Relaxed structures: Cr3IrN

In Cr3IrN, every Cr atom was replaced by Ti, Fe or Mo. Each began in the structure of Cr3IrN, and the atoms and the lattice relaxed within its symmetry.

Cr3IrN (Pm-3m), spin-polarized, relaxed in r2SCAN (VASP) (doubtful):
{"group": "Pm-3m", "cell": {"a": 3.868}, "sites": [["Cr", "3c", 0, 0.5, 0.5], ["Ir", "1a", 0, 0, 0], ["N", "1b", 0.5, 0.5, 0.5]]}

Cr3IrN (Pm-3m), spin-polarized, relaxed in r2SCAN-L (VASP) (doubtful):
{"group": "Pm-3m", "cell": {"a": 3.809}, "sites": [["Cr", "3c", 0, 0.5, 0.5], ["Ir", "1a", 0, 0, 0], ["N", "1b", 0.5, 0.5, 0.5]]}

Ti3IrN (Pm-3m), unstable to distortion according to a learned potential, relaxed in r2SCAN (VASP):
{"group": "Pm-3m", "cell": {"a": 4.072}, "sites": [["Ir", "1a", 0, 0, 0], ["N", "1b", 0.5, 0.5, 0.5], ["Ti", "3c", 0, 0.5, 0.5]]}

Ti3IrN (Pm-3m), unstable to distortion according to a learned potential, relaxed in r2SCAN-L (VASP):
{"group": "Pm-3m", "cell": {"a": 4.075}, "sites": [["Ir", "1a", 0, 0, 0], ["N", "1b", 0.5, 0.5, 0.5], ["Ti", "3c", 0, 0.5, 0.5]]}

Fe3IrN (Pm-3m), spin-polarized, relaxed in r2SCAN-L (VASP):
{"group": "Pm-3m", "cell": {"a": 3.839}, "sites": [["Fe", "3c", 0, 0.5, 0.5], ["Ir", "1a", 0, 0, 0], ["N", "1b", 0.5, 0.5, 0.5]]}

Mo3IrN (Pm-3m), unstable to distortion according to a learned potential, relaxed in r2SCAN (VASP):
{"group": "Pm-3m", "cell": {"a": 4.07}, "sites": [["Ir", "1a", 0, 0, 0], ["Mo", "3c", 0, 0.5, 0.5], ["N", "1b", 0.5, 0.5, 0.5]]}

Mo3IrN (Pm-3m), unstable to distortion according to a learned potential, relaxed in r2SCAN-L (VASP):
{"group": "Pm-3m", "cell": {"a": 4.084}, "sites": [["Ir", "1a", 0, 0, 0], ["Mo", "3c", 0, 0.5, 0.5], ["N", "1b", 0.5, 0.5, 0.5]]}

Mo3IrN (Pm-3m), held on the lattice of Cr3IrN, relaxed in PBEsol (VASP):
{"group": "Pm-3m", "cell": {"a": 3.77}, "sites": [["Ir", "1a", 0, 0, 0], ["Mo", "3c", 0, 0.5, 0.5], ["N", "1b", 0.5, 0.5, 0.5]]}

Mo3IrN (Pm-3m), held on the lattice of Cr3IrN, relaxed in r2SCAN (VASP):
{"group": "Pm-3m", "cell": {"a": 3.868}, "sites": [["Ir", "1a", 0, 0, 0], ["Mo", "3c", 0, 0.5, 0.5], ["N", "1b", 0.5, 0.5, 0.5]]}

Mo3IrN (Pm-3m), held on the lattice of Cr3IrN, relaxed in r2SCAN-L (VASP):
{"group": "Pm-3m", "cell": {"a": 3.809}, "sites": [["Ir", "1a", 0, 0, 0], ["Mo", "3c", 0, 0.5, 0.5], ["N", "1b", 0.5, 0.5, 0.5]]}
